CsK2Ag2H5 (C2/m)

This crystal was built from CsK4H5 (C2/m) by replacing 50% of the K by Na in an ordered pattern, then replacing Na by Ag.

Method
PBEsol: plane-wave DFT (our DFT code), gave the structure
mTASK: meta-GGA DFT (VASP), at the PBEsol geometry
HSE06: hybrid DFT (our DFT code), relaxed for itself

Computing times, on virtual CPUs of a shared AMD EPYC server
Method | k-points | One run
PBEsol (our DFT code) | 9×9×9 | 89 s on 1 CPU
mTASK (VASP) | 9×9×9 | not given
HSE06 (our DFT code) | 9×9×9 | 46 s on 16 CPUs
One run is the wall time to compute the 10-atom cell from scratch, at fixed geometry with those k-points, plus any analysis of its bands, orbitals and charges, which differs between methods.

A machine-learned potential finds that this structure, once disturbed, distorts and gains at least 205 meV per atom. mTASK is a more strongly nonlocal form of the meta-GGA TASK, made for the gaps of low-dimensional materials. The density of states is a broadened average over interpolated bands, and can be 20% or more from the value at the Fermi level itself.

Structure
data_CsK2Ag2H5
_symmetry_space_group_name_H-M 'C2/m'
_symmetry_Int_Tables_number 12
_cell_length_a 12.099
_cell_length_b 3.272
_cell_length_c 10.01
_cell_angle_alpha 90
_cell_angle_beta 114.09
_cell_angle_gamma 90
loop_
_atom_site_label
_atom_site_fract_x
_atom_site_fract_y
_atom_site_fract_z
H1 0 0 0.5
H2 0.253 0 0.3112
H3 0.4065 0 0.1933
Ag1 0.1428 0 0.7101
K1 0.3849 0 0.6009
Cs1 0 0 0

Properties
Property | Method and value
Band gap (eV) | PBEsol gives 0.00, mTASK gives 1.21
Formation energy (eV/atom) | PBEsol gives 0.106, HSE06 gives 0.115
Volume per atom (Å³) | PBEsol gives 18.09, HSE06 gives 19.83
Density of states at E_F (states/eV per atom) | PBEsol gives 0.12

It has no band gap in PBEsol. Local-orbital LDA in the program CP2K has no result, as it relaxes the crystal to another structure. r2SCAN in our DFT code has no result, as its relaxation didn't settle in 14 steps.

Stability
At 0 K, PBEsol finds it unstable, with imaginary vibration at the zone centre (down to 1035i cm⁻¹). In PBEsol it is unstable against its elements.